Relaxed structures: Sr2TiMnO6

One point defect at a time was put into Sr2TiMnO6: O vacancy; Ti vacancy; Ti-on-Sr antisite. The perfect cell has 40 atoms. Its lattice was held, and the atoms relaxed.

Sr2TiMnO6 (Fm-3m), spin-polarized, not the ground state, relaxed in PBEsol (VASP):
{"group": "Fm-3m", "cell": {"a": 7.665}, "sites": [["Mn", "4a", 0, 0, 0], ["O", "24e", 0, 0, 0.2462], ["Sr", "8c", 0.25, 0.25, 0.25], ["Ti", "4b", 0, 0, 0.5]]}

A neutral O vacancy in Sr2TiMnO6 (Fm-3m), 40-atom cell, spin-polarized, not the ground state, relaxed in PBEsol (VASP):
{"group": "P4mm", "cell": {"a": 7.665, "c": 7.665}, "sites": [["Mn", "1a", 0, 0, 0.5041], ["Mn", "1b", 0.5, 0.5, 0.4985], ["Mn", "2c", 0, 0.5, 0.9954], ["O", "1a", 0, 0, 0.2475], ["O", "1b", 0.5, 0.5, 0.2531], ["O", "1b", 0.5, 0.5, 0.7457], ["O", "2c", 0, 0.5, 0.2455], ["O", "2c", 0, 0.5, 0.7531], ["O", "4e", 0, 0.2444, 0.5143], ["O", "4e", 0, 0.2491, 0.9847], ["O", "4f", 0.2463, 0.5, 0.0002], ["O", "4f", 0.2537, 0.5, 0.498], ["Sr", "4d", 0.2535, 0.2535, 0.2514], ["Sr", "4d", 0.2584, 0.2584, 0.7499], ["Ti", "1a", 0, 0, 0.0169], ["Ti", "1b", 0.5, 0.5, 0.0023], ["Ti", "2c", 0, 0.5, 0.5021]]}

A neutral Ti vacancy in Sr2TiMnO6 (Fm-3m), 40-atom cell, spin-polarized, not the ground state, relaxed in PBEsol (VASP):
{"group": "Pm-3m", "cell": {"a": 7.665}, "sites": [["Mn", "1b", 0.5, 0.5, 0.5], ["Mn", "3d", 0, 0, 0.5], ["O", "6e", 0, 0, 0.2726], ["O", "6f", 0.2544, 0.5, 0.5], ["O", "12h", 0, 0.2472, 0.5], ["Sr", "8g", 0.2441, 0.2441, 0.2441], ["Ti", "3c", 0, 0.5, 0.5]]}

A neutral Ti-on-Sr antisite in Sr2TiMnO6 (Fm-3m), 40-atom cell, spin-polarized, not the ground state, relaxed in PBEsol (VASP):
40
Lattice="-5.4202 5.4202 0 0 0 -7.6653 -5.4202 -5.4202 0" pbc="T T T"
O -6.482 -1.602 -7.585
Mn -0.02 0.017 -7.643
O -1.535 1.158 -7.641
O -4.263 1.484 -7.645
Ti -2.713 2.675 -7.623
O -6.632 3.902 -7.626
O -4.375 -3.781 -7.546
O -6.955 1.16 -7.403
Ti -4.886 -2.251 -6.456
O -5.211 -0.331 -5.785
O -5.419 5.356 -5.761
O -3.095 -2.5 -5.734
Sr -8.194 -0.078 -5.652
Sr -2.64 0.079 -5.68
Sr -5.378 2.743 -5.681
O -2.781 2.719 -5.706
O -6.786 1.379 -4.087
Ti -5.436 -5.365 -3.865
Mn -2.747 -2.71 -3.834
O -1.423 -1.372 -3.837
O -6.849 -1.348 -3.791
Ti -5.437 -0.049 -3.809
O -9.447 1.328 -3.791
O -4.052 1.339 -3.834
O -1.396 1.368 -3.816
Mn -2.716 2.704 -3.829
O -4.081 4.018 -3.792
O -4.077 -1.384 -3.57
Sr -5.476 -2.757 -2.026
Sr -8.176 -0.055 -1.973
Sr -2.684 0.034 -1.963
Sr -5.363 2.756 -1.993
O -0.025 0.025 -1.86
O -5.601 0.149 -1.871
O -8.007 2.527 -1.906
O -2.698 2.694 -1.918
O -3.995 -1.243 -0.134
Ti -7.983 2.661 -0.073
O -9.325 -1.161 -0.013
Mn -5.445 0.056 -0.026
